Relaxed structures: CrFeCoZn

Films of CrFeCoZn with (110) faces were cut to different thicknesses. Each has the bulk's composition, and bare surfaces. The in-plane lattice was held at the bulk's, and all atoms relaxed.

The (110) surface of CrFeCoZn (F-43m), 4.1 Å film, spin-polarized, relaxed in PBEsol (Quantum ESPRESSO):
8
Lattice="5.7626 0 0 0 4.0748 0 0 0 15.0404" pbc="T T F"
Zn 0.088 2.037 6.316
Cr 4.177 0 6.472
Fe 1.592 0 6.596
Co 2.787 2.037 6.851
Co 5.669 0 8.19
Fe 4.474 2.037 8.445
Cr 1.295 2.037 8.569
Zn 2.969 0 8.725

The (110) surface of CrFeCoZn (F-43m), 6.1 Å film, spin-polarized, relaxed in PBEsol (Quantum ESPRESSO):
12
Lattice="5.7626 0 0 0 4.0748 0 0 0 17.0808" pbc="T T F"
Zn 0.052 2.037 6.299
Cr 4.233 0 6.387
Fe 1.482 0 6.64
Co 2.759 2.037 6.873
Co 0.012 0 8.54
Zn 3.019 0 8.54
Cr 1.37 2.037 8.54
Fe 4.479 2.037 8.54
Co 2.759 2.037 10.207
Fe 1.482 0 10.44
Cr 4.233 0 10.694
Zn 0.052 2.037 10.781

The (110) surface of CrFeCoZn (F-43m), 8.2 Å film, spin-polarized, relaxed in PBEsol (Quantum ESPRESSO) (doubtful):
16
Lattice="5.7626 0 0 0 4.0748 0 0 0 19.1212" pbc="T T F"
Zn 0.091 2.037 6.023
Cr 4.33 0 6.558
Fe 1.372 0 6.796
Co 2.881 2.037 6.794
Cr 1.294 2.037 8.322
Fe 4.47 2.037 8.414
Zn 2.947 0 8.631
Co 5.665 0 8.795
Co 2.783 2.037 10.326
Zn 0.066 2.037 10.491
Fe 1.589 0 10.707
Cr 4.175 0 10.8
Co 0 0 12.328
Fe 4.253 2.037 12.325
Cr 1.449 2.037 12.563
Zn 2.972 0 13.099
